Relaxed structures: SrCuS2

Films of SrCuS2 with (001) faces were cut to different thicknesses. Each has the bulk's composition, and bare surfaces. Indices refer to the conventional cell of the ordered crystal (Cmcm). The in-plane lattice was held at the bulk's, and all atoms relaxed.

The (001) surface of SrCuS2 (Cmcm), 4.5 Å film, relaxed in r2SCAN:
8
Lattice="9.9207 -0.0064 0 -0.8648 4.0575 0 0 0 15.2613" pbc="T T F"
S 8.541 1.82 6.164
S 2.801 2.718 6.589
Sr 5.927 3.384 6.706
Cu 0.635 2.256 6.848
Cu 8.421 1.795 8.414
Sr 3.129 0.667 8.555
S 6.255 1.333 8.672
S 0.515 2.231 9.097

The (001) surface of SrCuS2 (Cmcm), 4.5 Å film, relaxed in PBEsol:
8
Lattice="9.8229 -0.0001 0 -0.8537 4.0054 0 0 0 15.2613" pbc="T T F"
S 8.432 1.797 6.157
S 2.758 2.682 6.607
Sr 5.863 3.343 6.698
Cu 0.609 2.223 6.869
Cu 8.361 1.782 8.392
Sr 3.106 0.662 8.563
S 6.211 1.324 8.654
S 0.538 2.208 9.105

The (001) surface of SrCuS2 (Cmcm), 6.8 Å film, relaxed in r2SCAN:
12
Lattice="9.9207 -0.0064 0 -0.8648 4.0575 0 0 0 17.5226" pbc="T T F"
S 8.54 1.82 6.445
Cu 0.835 2.299 6.523
S 2.979 2.756 6.539
Sr 5.932 3.385 6.665
Sr 3.113 0.663 8.761
S 6.085 1.297 8.761
Cu 8.305 1.77 8.761
S 0.522 2.232 8.761
Sr 5.932 3.385 10.858
Cu 0.835 2.299 10.999
S 2.979 2.756 10.983
S 8.54 1.82 11.078

The (001) surface of SrCuS2 (Cmcm), 6.8 Å film, relaxed in PBEsol:
12
Lattice="9.8229 -0.0001 0 -0.8537 4.0054 0 0 0 17.5226" pbc="T T F"
S 8.463 1.804 6.483
Cu 0.839 2.273 6.536
S 2.967 2.726 6.568
Sr 5.875 3.346 6.695
Sr 3.07 0.654 8.761
S 6.005 1.28 8.761
Cu 8.203 1.748 8.761
S 0.508 2.202 8.761
Sr 5.875 3.346 10.828
S 8.463 1.804 11.04
Cu 0.839 2.273 10.986
S 2.967 2.726 10.954

The (001) surface of SrCuS2 (Cmcm), 9.0 Å film, relaxed in r2SCAN:
16
Lattice="9.9207 -0.0064 0 -0.8648 4.0575 0 0 0 19.7839" pbc="T T F"
S 8.496 1.811 6.374
Cu 0.764 2.284 6.534
S 2.91 2.741 6.58
Sr 5.912 3.381 6.71
Sr 3.1 0.661 8.643
Cu 8.245 1.757 8.635
S 6.059 1.291 8.804
S 0.444 2.216 8.898
S 8.612 1.836 10.886
S 2.996 2.76 10.98
Cu 0.811 2.294 11.149
Sr 5.956 3.39 11.141
Sr 3.144 0.67 13.074
S 6.146 1.31 13.204
Cu 8.292 1.767 13.25
S 0.56 2.24 13.41

The (001) surface of SrCuS2 (Cmcm), 9.0 Å film, relaxed in PBEsol:
16
Lattice="9.8229 -0.0001 0 -0.8537 4.0054 0 0 0 19.7839" pbc="T T F"
S 8.409 1.792 6.411
Cu 0.755 2.255 6.561
S 2.884 2.708 6.624
Sr 5.844 3.339 6.756
Cu 8.139 1.735 8.647
Sr 3.054 0.651 8.667
S 5.975 1.273 8.824
S 0.429 2.185 8.908
S 8.541 1.82 10.876
S 2.994 2.732 10.96
Cu 0.83 2.271 11.137
Sr 5.915 3.354 11.116
Sr 3.125 0.666 13.028
S 6.086 1.297 13.16
Cu 8.214 1.751 13.223
S 0.56 2.213 13.373
